Relaxed structures: Ti3HfCN3

In Ti3HfCN3, every Hf atom was replaced by Nb, Ta or W. Each began in the structure of Ti3HfCN3, and the atoms and the lattice relaxed within its symmetry.

Ti3HfCN3 (P4/mmm), relaxed in mBEEF (VASP):
{"group": "P4/mmm", "cell": {"a": 4.317, "c": 4.369}, "sites": [["C", "1b", 0, 0, 0.5], ["Hf", "1a", 0, 0, 0], ["N", "1d", 0.5, 0.5, 0.5], ["N", "2f", 0, 0.5, 0], ["Ti", "1c", 0.5, 0.5, 0], ["Ti", "2e", 0, 0.5, 0.5]]}

Ti3HfCN3 (P4/mmm), relaxed in r2SCAN+SOC (our DFT code):
{"group": "P4/mmm", "cell": {"a": 4.333, "c": 4.376}, "sites": [["C", "1b", 0, 0, 0.5], ["Hf", "1a", 0, 0, 0], ["N", "1d", 0.5, 0.5, 0.5], ["N", "2f", 0, 0.5, 0], ["Ti", "1c", 0.5, 0.5, 0], ["Ti", "2e", 0, 0.5, 0.5]]}

Ti3NbCN3 (P4/mmm), relaxed in PBEsol (our DFT code):
{"group": "P4/mmm", "cell": {"a": 4.273, "c": 4.284}, "sites": [["C", "1b", 0, 0, 0.5], ["N", "1d", 0.5, 0.5, 0.5], ["N", "2f", 0, 0.5, 0], ["Nb", "1a", 0, 0, 0], ["Ti", "1c", 0.5, 0.5, 0], ["Ti", "2e", 0, 0.5, 0.5]]}

Ti3NbCN3 (P4/mmm), relaxed in mBEEF (VASP):
{"group": "P4/mmm", "cell": {"a": 4.289, "c": 4.303}, "sites": [["C", "1b", 0, 0, 0.5], ["N", "1d", 0.5, 0.5, 0.5], ["N", "2f", 0, 0.5, 0], ["Nb", "1a", 0, 0, 0], ["Ti", "1c", 0.5, 0.5, 0], ["Ti", "2e", 0, 0.5, 0.5]]}

Ti3NbCN3 (P4/mmm), relaxed in r2SCAN+SOC (our DFT code):
{"group": "P4/mmm", "cell": {"a": 4.303, "c": 4.311}, "sites": [["C", "1b", 0, 0, 0.5], ["N", "1d", 0.5, 0.5, 0.5], ["N", "2f", 0, 0.5, 0], ["Nb", "1a", 0, 0, 0], ["Ti", "1c", 0.5, 0.5, 0], ["Ti", "2e", 0, 0.5, 0.5]]}

Ti3NbCN3 (P4/mmm), relaxed in HSE06 (our DFT code):
{"group": "P4/mmm", "cell": {"a": 4.273, "c": 4.289}, "sites": [["C", "1b", 0, 0, 0.5], ["N", "1d", 0.5, 0.5, 0.5], ["N", "2f", 0, 0.5, 0], ["Nb", "1a", 0, 0, 0], ["Ti", "1c", 0.5, 0.5, 0], ["Ti", "2e", 0, 0.5, 0.5]]}

Ti3TaCN3 (P4/mmm), relaxed in PBEsol (our DFT code):
{"group": "P4/mmm", "cell": {"a": 4.269, "c": 4.286}, "sites": [["C", "1b", 0, 0, 0.5], ["N", "1d", 0.5, 0.5, 0.5], ["N", "2f", 0, 0.5, 0], ["Ta", "1a", 0, 0, 0], ["Ti", "1c", 0.5, 0.5, 0], ["Ti", "2e", 0, 0.5, 0.5]]}

Ti3TaCN3 (P4/mmm), relaxed in mBEEF (VASP):
{"group": "P4/mmm", "cell": {"a": 4.283, "c": 4.299}, "sites": [["C", "1b", 0, 0, 0.5], ["N", "1d", 0.5, 0.5, 0.5], ["N", "2f", 0, 0.5, 0], ["Ta", "1a", 0, 0, 0], ["Ti", "1c", 0.5, 0.5, 0], ["Ti", "2e", 0, 0.5, 0.5]]}

Ti3TaCN3 (P4/mmm), relaxed in r2SCAN+SOC (our DFT code):
{"group": "P4/mmm", "cell": {"a": 4.296, "c": 4.309}, "sites": [["C", "1b", 0, 0, 0.5], ["N", "1d", 0.5, 0.5, 0.5], ["N", "2f", 0, 0.5, 0], ["Ta", "1a", 0, 0, 0], ["Ti", "1c", 0.5, 0.5, 0], ["Ti", "2e", 0, 0.5, 0.5]]}

Ti3TaCN3 (P4/mmm), relaxed in HSE06 (our DFT code):
{"group": "P4/mmm", "cell": {"a": 4.272, "c": 4.293}, "sites": [["C", "1b", 0, 0, 0.5], ["N", "1d", 0.5, 0.5, 0.5], ["N", "2f", 0, 0.5, 0], ["Ta", "1a", 0, 0, 0], ["Ti", "1c", 0.5, 0.5, 0], ["Ti", "2e", 0, 0.5, 0.5]]}

Ti3WCN3 (P4/mmm), relaxed in PBEsol (our DFT code):
{"group": "P4/mmm", "cell": {"a": 4.241, "c": 4.246}, "sites": [["C", "1b", 0, 0, 0.5], ["N", "1d", 0.5, 0.5, 0.5], ["N", "2f", 0, 0.5, 0], ["Ti", "1c", 0.5, 0.5, 0], ["Ti", "2e", 0, 0.5, 0.5], ["W", "1a", 0, 0, 0]]}

Ti3WCN3 (P4/mmm), relaxed in mBEEF (VASP):
{"group": "P4/mmm", "cell": {"a": 4.258, "c": 4.256}, "sites": [["C", "1b", 0, 0, 0.5], ["N", "1d", 0.5, 0.5, 0.5], ["N", "2f", 0, 0.5, 0], ["Ti", "1c", 0.5, 0.5, 0], ["Ti", "2e", 0, 0.5, 0.5], ["W", "1a", 0, 0, 0]]}

Ti3WCN3 (P4/mmm), relaxed in r2SCAN+SOC (our DFT code):
{"group": "P4/mmm", "cell": {"a": 4.271, "c": 4.268}, "sites": [["C", "1b", 0, 0, 0.5], ["N", "1d", 0.5, 0.5, 0.5], ["N", "2f", 0, 0.5, 0], ["Ti", "1c", 0.5, 0.5, 0], ["Ti", "2e", 0, 0.5, 0.5], ["W", "1a", 0, 0, 0]]}

Ti3WCN3 (P4/mmm), relaxed in HSE06 (our DFT code):
{"group": "P4/mmm", "cell": {"a": 4.249, "c": 4.239}, "sites": [["C", "1b", 0, 0, 0.5], ["N", "1d", 0.5, 0.5, 0.5], ["N", "2f", 0, 0.5, 0], ["Ti", "1c", 0.5, 0.5, 0], ["Ti", "2e", 0, 0.5, 0.5], ["W", "1a", 0, 0, 0]]}

Ti3NbCN3 (P4/mmm), held on the lattice of Ti3HfCN3, relaxed in r2SCAN (our DFT code):
{"group": "P4/mmm", "cell": {"a": 4.333, "c": 4.379}, "sites": [["C", "1b", 0, 0, 0.5], ["N", "1d", 0.5, 0.5, 0.5], ["N", "2f", 0, 0.5, 0], ["Nb", "1a", 0, 0, 0], ["Ti", "1c", 0.5, 0.5, 0], ["Ti", "2e", 0, 0.5, 0.5]]}

Ti3NbCN3 (P4/mmm), held on the lattice of Ti3HfCN3, relaxed in PBEsol (our DFT code):
{"group": "P4/mmm", "cell": {"a": 4.306, "c": 4.346}, "sites": [["C", "1b", 0, 0, 0.5], ["N", "1d", 0.5, 0.5, 0.5], ["N", "2f", 0, 0.5, 0], ["Nb", "1a", 0, 0, 0], ["Ti", "1c", 0.5, 0.5, 0], ["Ti", "2e", 0, 0.5, 0.5]]}

Ti3NbCN3 (P4/mmm), held on the lattice of Ti3HfCN3, relaxed in mBEEF (VASP):
{"group": "P4/mmm", "cell": {"a": 4.317, "c": 4.369}, "sites": [["C", "1b", 0, 0, 0.5], ["N", "1d", 0.5, 0.5, 0.5], ["N", "2f", 0, 0.5, 0], ["Nb", "1a", 0, 0, 0], ["Ti", "1c", 0.5, 0.5, 0], ["Ti", "2e", 0, 0.5, 0.5]]}

Ti3NbCN3 (P4/mmm), held on the lattice of Ti3HfCN3, relaxed in r2SCAN+SOC (our DFT code):
{"group": "P4/mmm", "cell": {"a": 4.333, "c": 4.376}, "sites": [["C", "1b", 0, 0, 0.5], ["N", "1d", 0.5, 0.5, 0.5], ["N", "2f", 0, 0.5, 0], ["Nb", "1a", 0, 0, 0], ["Ti", "1c", 0.5, 0.5, 0], ["Ti", "2e", 0, 0.5, 0.5]]}

Ti3NbCN3 (P4/mmm), held on the lattice of Ti3HfCN3, relaxed in HSE06 (our DFT code):
{"group": "P4/mmm", "cell": {"a": 4.317, "c": 4.354}, "sites": [["C", "1b", 0, 0, 0.5], ["N", "1d", 0.5, 0.5, 0.5], ["N", "2f", 0, 0.5, 0], ["Nb", "1a", 0, 0, 0], ["Ti", "1c", 0.5, 0.5, 0], ["Ti", "2e", 0, 0.5, 0.5]]}
